Relaxed structures: SrNiGe3

In SrNiGe3, every Ni atom was replaced by Cu, Ir or Pt. Each began in the structure of SrNiGe3, and the atoms and the lattice relaxed within its symmetry.

SrNiGe3 (I4mm), relaxed in vdW-DF3-opt2 (Quantum ESPRESSO):
{"group": "I4mm", "cell": {"a": 4.365, "c": 9.937}, "sites": [["Ge", "2a", 0, 0, 0.4139], ["Ge", "4b", 0, 0.5, 0.2499], ["Ni", "2a", 0, 0, 0.6504], ["Sr", "2a", 0, 0, 0.9988]]}

SrNiGe3 (I4mm), relaxed in LDA (GPAW):
{"group": "I4mm", "cell": {"a": 4.289, "c": 9.81}, "sites": [["Ge", "2a", 0, 0, 0.4147], ["Ge", "4b", 0, 0.5, 0.2497], ["Ni", "2a", 0, 0, 0.6504], ["Sr", "2a", 0, 0, 0.9984]]}

SrCuGe3 (I4mm), relaxed in vdW-DF3-opt2 (Quantum ESPRESSO):
{"group": "I4mm", "cell": {"a": 4.462, "c": 9.975}, "sites": [["Cu", "2a", 0, 0, 0.6459], ["Ge", "2a", 0, 0, 0.4031], ["Ge", "4b", 0, 0.5, 0.2549], ["Sr", "2a", 0, 0, 0.0042]]}

SrIrGe3 (I4mm), relaxed in vdW-DF3-opt2 (Quantum ESPRESSO):
{"group": "I4mm", "cell": {"a": 4.479, "c": 10.092}, "sites": [["Ge", "2a", 0, 0, 0.4096], ["Ge", "4b", 0, 0.5, 0.253], ["Ir", "2a", 0, 0, 0.6478], ["Sr", "2a", 0, 0, 0.9993]]}

SrIrGe3 (I4mm), relaxed in LDA (GPAW):
{"group": "I4mm", "cell": {"a": 4.411, "c": 9.979}, "sites": [["Ge", "2a", 0, 0, 0.41], ["Ge", "4b", 0, 0.5, 0.253], ["Ir", "2a", 0, 0, 0.6481], ["Sr", "2a", 0, 0, 0.9987]]}

SrPtGe3 (I4mm), relaxed in vdW-DF3-opt2 (Quantum ESPRESSO):
{"group": "I4mm", "cell": {"a": 4.521, "c": 10.082}, "sites": [["Ge", "2a", 0, 0, 0.4013], ["Ge", "4b", 0, 0.5, 0.2567], ["Pt", "2a", 0, 0, 0.6464], ["Sr", "2a", 0, 0, 0.0018]]}

SrPtGe3 (I4mm), held on the lattice of SrNiGe3, relaxed in r2SCAN (our DFT code):
{"group": "I4mm", "cell": {"a": 4.363, "c": 9.976}, "sites": [["Ge", "2a", 0, 0, 0.4023], ["Ge", "4b", 0, 0.5, 0.2577], ["Pt", "2a", 0, 0, 0.6443], ["Sr", "2a", 0, 0, 0.0008]]}

SrPtGe3 (I4mm), held on the lattice of SrNiGe3, relaxed in PBEsol (our DFT code):
{"group": "I4mm", "cell": {"a": 4.33, "c": 9.91}, "sites": [["Ge", "2a", 0, 0, 0.4024], ["Ge", "4b", 0, 0.5, 0.2581], ["Pt", "2a", 0, 0, 0.6437], ["Sr", "2a", 0, 0, 0.0005]]}

SrPtGe3 (I4mm), held on the lattice of SrNiGe3, relaxed in vdW-DF3-opt2 (Quantum ESPRESSO):
{"group": "I4mm", "cell": {"a": 4.365, "c": 9.937}, "sites": [["Ge", "2a", 0, 0, 0.4015], ["Ge", "4b", 0, 0.5, 0.2582], ["Pt", "2a", 0, 0, 0.6435], ["Sr", "2a", 0, 0, 0.0015]]}

SrPtGe3 (I4mm), held on the lattice of SrNiGe3, relaxed in LDA (GPAW):
{"group": "I4mm", "cell": {"a": 4.289, "c": 9.81}, "sites": [["Ge", "2a", 0, 0, 0.4025], ["Ge", "4b", 0, 0.5, 0.2582], ["Pt", "2a", 0, 0, 0.6437], ["Sr", "2a", 0, 0, 0.0003]]}

SrPtGe3 (I4mm), held on the lattice of SrNiGe3, relaxed in HSE06 (our DFT code):
{"group": "I4mm", "cell": {"a": 4.336, "c": 10.057}, "sites": [["Ge", "2a", 0, 0, 0.4037], ["Ge", "4b", 0, 0.5, 0.2581], ["Pt", "2a", 0, 0, 0.6432], ["Sr", "2a", 0, 0, 0.9999]]}
